TiV3C2AsP (Cm)

This crystal was built from TiV3C2P2 (P3m1) by replacing 50% of the P by As in an ordered pattern.

How was it computed?
r2SCAN: meta-GGA DFT (our DFT code), gave the structure
HSE06: hybrid DFT (our DFT code), at the r2SCAN geometry

Computing times, on virtual CPUs of a shared AMD EPYC server
Method | k-points | One run
r2SCAN (our DFT code) | 10×10×10 | 6.8 min on 8 CPUs
r2SCAN (VASP) | 10×10×10 | not given
HSE06 (our DFT code) | 10×10×10 | 4.2 min on 16 CPUs
PBEsol+DMFT (w2dynamics) | 12×6×12 | not given
One run is the wall time to compute the 16-atom cell from scratch, at fixed geometry with those k-points, plus any analysis of its bands, orbitals and charges, which differs between methods. DMFT's k-points and times are for primitive cells, which can have fewer atoms, and one run covers its bands and all the iterations of its loop.

The formation energy's elemental references include diamond-cubic C and orthorhombic P. HSE06 tends to make a metal's bands too wide and its moments too large, so a GGA is often nearer to measurement. The density of states is a broadened average over interpolated bands, and can be 20% or more from the value at the Fermi level itself. A review of the runs doubts the density of states, as the average over energy may be far from the value at the Fermi level itself, and can even change the other way.

Where are the atoms?
data_TiV3C2AsP
_symmetry_space_group_name_H-M 'Cm'
_symmetry_Int_Tables_number 8
_cell_length_a 22.995
_cell_length_b 3.112
_cell_length_c 5.397
_cell_angle_alpha 90
_cell_angle_beta 103.57
_cell_angle_gamma 90
loop_
_atom_site_label
_atom_site_fract_x
_atom_site_fract_y
_atom_site_fract_z
C1 0.7038 0 0.3705
C2 0.2012 0 0.8678
C3 0.9473 0 0.6139
C4 0.4477 0 0.1145
As1 0.3247 0 0.3236
P1 0.825 0 0.8267
P2 0.0808 0 0.4127
As2 0.5805 0 0.9146
Ti1 0.9981 0 0.0004
Ti2 0.4988 0 0.4964
V1 0.1564 0 0.1648
V2 0.6547 0 0.6464
V3 0.2498 0 0.5919
V4 0.7478 0 0.0724
V5 0.3997 0 0.7386
V6 0.9008 0 0.2283

What does the calculation predict?
Formation energy (eV/atom): r2SCAN gives −0.833
Volume per atom (Å³): r2SCAN gives 11.73
Density of states within 0.4 eV of E_F (states/eV per atom): r2SCAN gives 0.39, HSE06 gives 0.29

It has no band gap in r2SCAN, and the states at the Fermi level are mainly V d. It has none in HSE06 either. Dynamical mean-field theory (PBEsol+DMFT in w2dynamics; U = 3.7 eV and J = 0.57 eV on Ti d; U = 4.9 eV and J = 0.64 eV on V d; a static U of 2 eV on As p and 2 eV on P p) describes the paramagnet at 600 K. Such results depend on U and J, and some true Mott insulators stay metals. The paramagnet is a Fermi liquid. It has a mass enhancement of 1.2 and no large unscreened d moment.

What is known of its stability?
At 0 K, the machine-learned potential PET-OMat-S finds no imaginary vibration in a supercell of 64 atoms. Its r2SCAN energy of mixing from TiV3C2P2 and TiV3C2As2 in the P3m1 structure is +7 meV/atom.